Relaxed structures: MgTaNi2

In MgTaNi2, every Mg atom was replaced by Al, Zn, Cd or Hg. Each began in the structure of MgTaNi2, and the atoms and the lattice relaxed within its symmetry.

MgTaNi2 (P4/mmm), relaxed in PBEsol (our DFT code):
{"group": "P4/mmm", "cell": {"a": 3.076, "c": 6.191}, "sites": [["Mg", "1a", 0, 0, 0], ["Ni", "2h", 0.5, 0.5, 0.2879], ["Ta", "1b", 0, 0, 0.5]]}

MgTaNi2 (P4/mmm), relaxed in mBEEF (VASP):
{"group": "P4/mmm", "cell": {"a": 3.063, "c": 6.196}, "sites": [["Mg", "1a", 0, 0, 0], ["Ni", "2h", 0.5, 0.5, 0.2886], ["Ta", "1b", 0, 0, 0.5]]}

MgTaNi2 (P4/mmm), relaxed in HSE06 (our DFT code):
{"group": "P4/mmm", "cell": {"a": 3.089, "c": 6.225}, "sites": [["Mg", "1a", 0, 0, 0], ["Ni", "2h", 0.5, 0.5, 0.2899], ["Ta", "1b", 0, 0, 0.5]]}

MgTaNi2 (P4/mmm), relaxed in HSEsol (our DFT code):
{"group": "P4/mmm", "cell": {"a": 3.065, "c": 6.175}, "sites": [["Mg", "1a", 0, 0, 0], ["Ni", "2h", 0.5, 0.5, 0.2901], ["Ta", "1b", 0, 0, 0.5]]}

AlTaNi2 (P4/mmm), relaxed in HSE06 (our DFT code):
{"group": "P4/mmm", "cell": {"a": 2.791, "c": 6.583}, "sites": [["Al", "1a", 0, 0, 0], ["Ni", "2h", 0.5, 0.5, 0.2189], ["Ta", "1b", 0, 0, 0.5]]}

AlTaNi2 (P4/mmm), relaxed in HSEsol (our DFT code):
{"group": "P4/mmm", "cell": {"a": 2.769, "c": 6.533}, "sites": [["Al", "1a", 0, 0, 0], ["Ni", "2h", 0.5, 0.5, 0.2191], ["Ta", "1b", 0, 0, 0.5]]}

ZnTaNi2 (P4/mmm), relaxed in PBEsol (our DFT code):
{"group": "P4/mmm", "cell": {"a": 2.755, "c": 6.685}, "sites": [["Ni", "2h", 0.5, 0.5, 0.2305], ["Ta", "1b", 0, 0, 0.5], ["Zn", "1a", 0, 0, 0]]}

ZnTaNi2 (P4/mmm), relaxed in mBEEF (VASP):
{"group": "P4/mmm", "cell": {"a": 2.745, "c": 6.701}, "sites": [["Ni", "2h", 0.5, 0.5, 0.234], ["Ta", "1b", 0, 0, 0.5], ["Zn", "1a", 0, 0, 0]]}

ZnTaNi2 (P4/mmm), relaxed in HSE06 (our DFT code):
{"group": "P4/mmm", "cell": {"a": 2.738, "c": 6.893}, "sites": [["Ni", "2h", 0.5, 0.5, 0.2317], ["Ta", "1b", 0, 0, 0.5], ["Zn", "1a", 0, 0, 0]]}

ZnTaNi2 (P4/mmm), relaxed in HSEsol (our DFT code):
{"group": "P4/mmm", "cell": {"a": 2.713, "c": 6.804}, "sites": [["Ni", "2h", 0.5, 0.5, 0.2301], ["Ta", "1b", 0, 0, 0.5], ["Zn", "1a", 0, 0, 0]]}

CdTaNi2 (P4/mmm), relaxed in PBEsol (our DFT code):
{"group": "P4/mmm", "cell": {"a": 3.097, "c": 6.097}, "sites": [["Cd", "1a", 0, 0, 0], ["Ni", "2h", 0.5, 0.5, 0.2874], ["Ta", "1b", 0, 0, 0.5]]}

CdTaNi2 (P4/mmm), relaxed in mBEEF (VASP):
{"group": "P4/mmm", "cell": {"a": 3.091, "c": 6.142}, "sites": [["Cd", "1a", 0, 0, 0], ["Ni", "2h", 0.5, 0.5, 0.2891], ["Ta", "1b", 0, 0, 0.5]]}

CdTaNi2 (P4/mmm), relaxed in HSE06 (our DFT code):
{"group": "P4/mmm", "cell": {"a": 3.108, "c": 6.184}, "sites": [["Cd", "1a", 0, 0, 0], ["Ni", "2h", 0.5, 0.5, 0.2905], ["Ta", "1b", 0, 0, 0.5]]}

CdTaNi2 (P4/mmm), relaxed in HSEsol (our DFT code):
{"group": "P4/mmm", "cell": {"a": 3.081, "c": 6.096}, "sites": [["Cd", "1a", 0, 0, 0], ["Ni", "2h", 0.5, 0.5, 0.2888], ["Ta", "1b", 0, 0, 0.5]]}

HgTaNi2 (P4/mmm), relaxed in PBEsol (our DFT code):
{"group": "P4/mmm", "cell": {"a": 3.126, "c": 5.993}, "sites": [["Hg", "1a", 0, 0, 0], ["Ni", "2h", 0.5, 0.5, 0.2865], ["Ta", "1b", 0, 0, 0.5]]}

HgTaNi2 (P4/mmm), relaxed in mBEEF (VASP):
{"group": "P4/mmm", "cell": {"a": 3.12, "c": 6.025}, "sites": [["Hg", "1a", 0, 0, 0], ["Ni", "2h", 0.5, 0.5, 0.2882], ["Ta", "1b", 0, 0, 0.5]]}

HgTaNi2 (P4/mmm), relaxed in HSE06 (our DFT code):
{"group": "P4/mmm", "cell": {"a": 3.131, "c": 6.072}, "sites": [["Hg", "1a", 0, 0, 0], ["Ni", "2h", 0.5, 0.5, 0.2887], ["Ta", "1b", 0, 0, 0.5]]}

HgTaNi2 (P4/mmm), relaxed in HSEsol (our DFT code):
{"group": "P4/mmm", "cell": {"a": 3.105, "c": 5.989}, "sites": [["Hg", "1a", 0, 0, 0], ["Ni", "2h", 0.5, 0.5, 0.2872], ["Ta", "1b", 0, 0, 0.5]]}

ZnTaNi2 (P4/mmm), held on the lattice of MgTaNi2, relaxed in r2SCAN (our DFT code):
{"group": "P4/mmm", "cell": {"a": 3.083, "c": 6.231}, "sites": [["Ni", "2h", 0.5, 0.5, 0.2739], ["Ta", "1b", 0, 0, 0.5], ["Zn", "1a", 0, 0, 0]]}

ZnTaNi2 (P4/mmm), held on the lattice of MgTaNi2, relaxed in PBEsol (our DFT code):
{"group": "P4/mmm", "cell": {"a": 3.076, "c": 6.191}, "sites": [["Ni", "2h", 0.5, 0.5, 0.2668], ["Ta", "1b", 0, 0, 0.5], ["Zn", "1a", 0, 0, 0]]}

ZnTaNi2 (P4/mmm), held on the lattice of MgTaNi2, relaxed in mBEEF (VASP):
{"group": "P4/mmm", "cell": {"a": 3.063, "c": 6.195}, "sites": [["Ni", "2h", 0.5, 0.5, 0.2767], ["Ta", "1b", 0, 0, 0.5], ["Zn", "1a", 0, 0, 0]]}

ZnTaNi2 (P4/mmm), held on the lattice of MgTaNi2, relaxed in HSE06 (our DFT code):
{"group": "P4/mmm", "cell": {"a": 3.089, "c": 6.226}, "sites": [["Ni", "2h", 0.5, 0.5, 0.2809], ["Ta", "1b", 0, 0, 0.5], ["Zn", "1a", 0, 0, 0]]}

ZnTaNi2 (P4/mmm), held on the lattice of MgTaNi2, relaxed in HSEsol (our DFT code):
{"group": "P4/mmm", "cell": {"a": 3.065, "c": 6.175}, "sites": [["Ni", "2h", 0.5, 0.5, 0.28], ["Ta", "1b", 0, 0, 0.5], ["Zn", "1a", 0, 0, 0]]}
